Relaxed structures: ZrN

Superlattices of ZrN and InN were built with (001) interfaces. Each has n planes of Zr and then n of In, and n was varied. Each stands free: its atoms and lattice relaxed, so the two kinds of layer share one in-plane lattice. The two pure crystals are given unstrained, in the same structure.

ZrInN2 (P4/mmm), 1 + 1 superlattice, relaxed in WC (GPAW):
{"group": "P4/mmm", "cell": {"a": 3.25, "c": 4.709}, "sites": [["In", "1c", 0.5, 0.5, 0], ["N", "1a", 0, 0, 0], ["N", "1d", 0.5, 0.5, 0.5], ["Zr", "1b", 0, 0, 0.5]]}

ZrInN2 (P4/mmm), 1 + 1 superlattice, relaxed in r2SCAN (our DFT code):
{"group": "P4/mmm", "cell": {"a": 3.27, "c": 4.732}, "sites": [["In", "1c", 0.5, 0.5, 0], ["N", "1a", 0, 0, 0], ["N", "1d", 0.5, 0.5, 0.5], ["Zr", "1b", 0, 0, 0.5]]}

ZrInN2 (P4/mmm), 1 + 1 superlattice, relaxed in LDA (SIESTA):
{"group": "P4/mmm", "cell": {"a": 3.239, "c": 4.697}, "sites": [["In", "1c", 0.5, 0.5, 0], ["N", "1a", 0, 0, 0], ["N", "1d", 0.5, 0.5, 0.5], ["Zr", "1b", 0, 0, 0.5]]}

ZrInN2 (P4/nmm), 2 + 2 superlattice, relaxed in PBEsol (our DFT code):
{"group": "P4/nmm", "origin": 2, "cell": {"a": 3.218, "c": 9.461}, "sites": [["In", "2c", 0.25, 0.25, 0.877], ["N", "2c", 0.25, 0.25, 0.1277], ["N", "2c", 0.25, 0.25, 0.6277], ["Zr", "2c", 0.25, 0.25, 0.3836]]}

ZrInN2 (P4/nmm), 2 + 2 superlattice, relaxed in WC (GPAW):
{"group": "P4/nmm", "origin": 2, "cell": {"a": 3.216, "c": 9.454}, "sites": [["In", "2c", 0.25, 0.25, 0.8769], ["N", "2c", 0.25, 0.25, 0.1279], ["N", "2c", 0.25, 0.25, 0.6273], ["Zr", "2c", 0.25, 0.25, 0.3835]]}

ZrInN2 (P4/nmm), 2 + 2 superlattice, relaxed in r2SCAN (our DFT code):
{"group": "P4/nmm", "origin": 2, "cell": {"a": 3.232, "c": 9.503}, "sites": [["In", "2c", 0.25, 0.25, 0.8775], ["N", "2c", 0.25, 0.25, 0.1267], ["N", "2c", 0.25, 0.25, 0.6302], ["Zr", "2c", 0.25, 0.25, 0.3839]]}

ZrInN2 (P4/nmm), 2 + 2 superlattice, relaxed in LDA (SIESTA):
{"group": "P4/nmm", "origin": 2, "cell": {"a": 3.209, "c": 9.408}, "sites": [["In", "2c", 0.25, 0.25, 0.877], ["N", "2c", 0.25, 0.25, 0.1281], ["N", "2c", 0.25, 0.25, 0.6273], ["Zr", "2c", 0.25, 0.25, 0.3832]]}
